Relaxed structures: Pb16Sn8S19BrSe4

A second Br atom was put on S sites at different distances from the first, in Br-doped Pb4Sn2S5Se. All runs used one cell of 48 atoms, in which the atoms and the lattice relaxed.

Pb16Sn8S19BrSe4 (Cm), relaxed in rVV10 (our DFT code):
{"group": "Cm", "cell": {"a": 12.182, "b": 17.085, "c": 12.798, "beta": 90.01}, "sites": [["Br", "2a", 0.3762, 0.5, 0.9167], ["Pb", "2a", 0.1144, 0.5, 0.9163], ["Pb", "2a", 0.1403, 0, 0.9164], ["Pb", "4b", 0.1295, 0.2501, 0.9164], ["Pb", "4b", 0.3755, 0.3776, 0.4164], ["Pb", "4b", 0.3758, 0.1212, 0.4164], ["Pb", "4b", 0.3785, 0.3668, 0.7402], ["Pb", "4b", 0.3786, 0.1262, 0.7482], ["Pb", "4b", 0.3789, 0.3667, 0.0928], ["Pb", "4b", 0.379, 0.1261, 0.0847], ["S", "2a", 0.362, 0, 0.5846], ["S", "2a", 0.362, 0, 0.2486], ["S", "2a", 0.3625, 0.5, 0.5849], ["S", "2a", 0.3625, 0.5, 0.2483], ["S", "2a", 0.3764, 0, 0.9166], ["S", "4b", 0.1242, 0.1246, 0.0852], ["S", "4b", 0.1243, 0.3754, 0.0848], ["S", "4b", 0.1246, 0.1245, 0.7493], ["S", "4b", 0.1247, 0.3755, 0.7496], ["S", "4b", 0.3632, 0.2491, 0.582], ["S", "4b", 0.3634, 0.2491, 0.2512], ["S", "4b", 0.375, 0.2498, 0.9167], ["Se", "4b", 0.1229, 0.3746, 0.4172], ["Se", "4b", 0.1229, 0.1256, 0.4172], ["Sn", "2a", 0.1326, 0, 0.2421], ["Sn", "2a", 0.1327, 0, 0.5907], ["Sn", "2a", 0.1341, 0.5, 0.2421], ["Sn", "2a", 0.1341, 0.5, 0.5906], ["Sn", "4b", 0.1321, 0.2499, 0.2477], ["Sn", "4b", 0.1321, 0.2498, 0.5851]]}

Pb16Sn8S19BrSe4 (Cm), relaxed in LDA (CP2K):
{"group": "Cm", "cell": {"a": 11.736, "b": 16.487, "c": 12.334, "beta": 90.0}, "sites": [["Br", "2a", 0.3766, 0.5, 0.0833], ["Pb", "2a", 0.1145, 0.5, 0.0833], ["Pb", "2a", 0.1403, 0, 0.0833], ["Pb", "4b", 0.1284, 0.2501, 0.0834], ["Pb", "4b", 0.3753, 0.3777, 0.5833], ["Pb", "4b", 0.3756, 0.1209, 0.5833], ["Pb", "4b", 0.3779, 0.3667, 0.9071], ["Pb", "4b", 0.3779, 0.1262, 0.9153], ["Pb", "4b", 0.378, 0.3667, 0.2595], ["Pb", "4b", 0.3781, 0.1262, 0.2513], ["S", "2a", 0.3657, 0, 0.4159], ["S", "2a", 0.3657, 0, 0.7508], ["S", "2a", 0.3661, 0.5, 0.4159], ["S", "2a", 0.3661, 0.5, 0.7509], ["S", "2a", 0.3768, 0, 0.0833], ["S", "4b", 0.1238, 0.3751, 0.2513], ["S", "4b", 0.1239, 0.3752, 0.9154], ["S", "4b", 0.124, 0.125, 0.2514], ["S", "4b", 0.1241, 0.125, 0.9152], ["S", "4b", 0.3672, 0.2488, 0.749], ["S", "4b", 0.3673, 0.2488, 0.4177], ["S", "4b", 0.3747, 0.2497, 0.0834], ["Se", "4b", 0.1233, 0.375, 0.5833], ["Se", "4b", 0.1234, 0.125, 0.5834], ["Sn", "2a", 0.13, 0, 0.7566], ["Sn", "2a", 0.13, 0, 0.4101], ["Sn", "2a", 0.1314, 0.5, 0.7568], ["Sn", "2a", 0.1314, 0.5, 0.4101], ["Sn", "4b", 0.1299, 0.25, 0.414], ["Sn", "4b", 0.13, 0.2498, 0.7525]]}
